Relaxed structures: KPrO2

Films of KPrO2 with (11-20) faces were cut to different thicknesses. Each has the bulk's composition, and bare surfaces. The in-plane lattice was held at the bulk's, and all atoms relaxed.

The (11-20) surface of KPrO2 (R-3m), 3.6 Å film, spin-polarized, relaxed in PBEsol (our DFT code):
8
Lattice="6.4994 0 0 -1.9657 5.8705 0 0 0 14.7872" pbc="T T F"
K -0.983 2.935 6.359
Pr 3.25 0 6.699
O 1.473 1.417 6.847
O 3.06 4.453 6.847
O 4.043 1.518 7.94
O 0.49 4.353 7.94
Pr 2.267 2.935 8.088
K 0 0 8.428

The (11-20) surface of KPrO2 (R-3m), 3.6 Å film, spin-polarized, relaxed in r2SCAN (VASP):
8
Lattice="6.5497 -0.0111 0 -1.9908 5.9458 0 0 0 14.7872" pbc="T T F"
K -0.995 2.973 6.409
Pr 3.275 -0.006 6.7
O 1.485 1.437 6.785
O 3.074 4.498 6.785
O 4.069 1.525 8.002
O 0.49 4.41 8.002
Pr 2.279 2.967 8.087
K 0 0 8.378
